BaAgBiTe3 (P21/m)

This crystal was modelled from BaAgBiSe3 (P21/m) by replacing Se by Te.

Our DFT code relaxed the cell in r2SCAN, with our DFT code's soft PAW datasets, plane waves to 500 eV, Gaussian smearing of 0.02 eV. That geometry also served for the hybrid HSE06 (our DFT code).

Computing times, on virtual CPUs of a shared AMD EPYC server
Method | k-points | One run
r2SCAN (our DFT code) | 3×6×3 | 1.9 min on 1 CPU
MS2 (VASP) | 3×6×3 | not given
mTASK (VASP) | 3×6×3 | not given
r2SCANh (VASP) | 2×4×2 | not given
HSE06 (our DFT code) | 2×4×2 | 75 s on 2 CPUs
One run is the wall time to compute the 12-atom cell from scratch, at fixed geometry with those k-points, plus any analysis of its bands, orbitals and charges, which differs between methods.

Spin-orbit coupling is left out of the properties listed below, though the crystal holds Bi and Te. For the thermal conductivity, force constants were fitted to randomly displaced supercells, with k-meshes of their own, for the phonons' Boltzmann equation with three-phonon, four-phonon and isotope scattering. The crystal is perfect, ordered and at its 0 K volume, and conduction and scattering by electrons are left out. With r2SCAN or PBEsol, half of about 90 measured crystals came within a fifth and nine in ten within a factor of 2, not counting the softest and most anharmonic, for which no value is given. Heat that tunnels between modes is added, by Wigner's formula. A learned potential lacks long-range dipole forces, and is typically 10 to 25% from DFT.

data_BaAgBiTe3
_symmetry_space_group_name_H-M 'P21/m'
_symmetry_Int_Tables_number 11
_cell_length_a 9.406
_cell_length_b 4.575
_cell_length_c 10.068
_cell_angle_alpha 90
_cell_angle_beta 103.66
_cell_angle_gamma 90
loop_
_atom_site_label
_atom_site_fract_x
_atom_site_fract_y
_atom_site_fract_z
Te1 0.1086 0.75 0.3766
Te2 0.4402 0.25 0.6642
Te3 0.2408 0.25 0.0235
Ag1 0.073 0.75 0.0787
Ba1 0.815 0.25 0.2481
Bi1 0.3304 0.25 0.3484

Band gap (eV): r2SCAN gives 0.94, HSE06 gives 1.26
Formation energy (eV/atom): r2SCAN gives −0.849
Volume per atom (Å³): r2SCAN gives 35.08
Mean lattice thermal conductivity at 300 K (W/(m K)): r2SCAN gives 0.773

In r2SCAN the gap is indirect; the valence edge is mainly Te p. Local-orbital LDA in the program SIESTA disagrees on the band gap, giving 0.49 eV. PBEsol+D3(BJ) in the program GPAW disagrees on the band gap, giving 0.59 eV. r2SCAN+D4 in our DFT code has no result, as its dispersion term jumps near this geometry.

At 0 K, r2SCAN finds no imaginary vibration at the zone centre, though PBEsol in our DFT code finds a vibration that is very soft or unstable.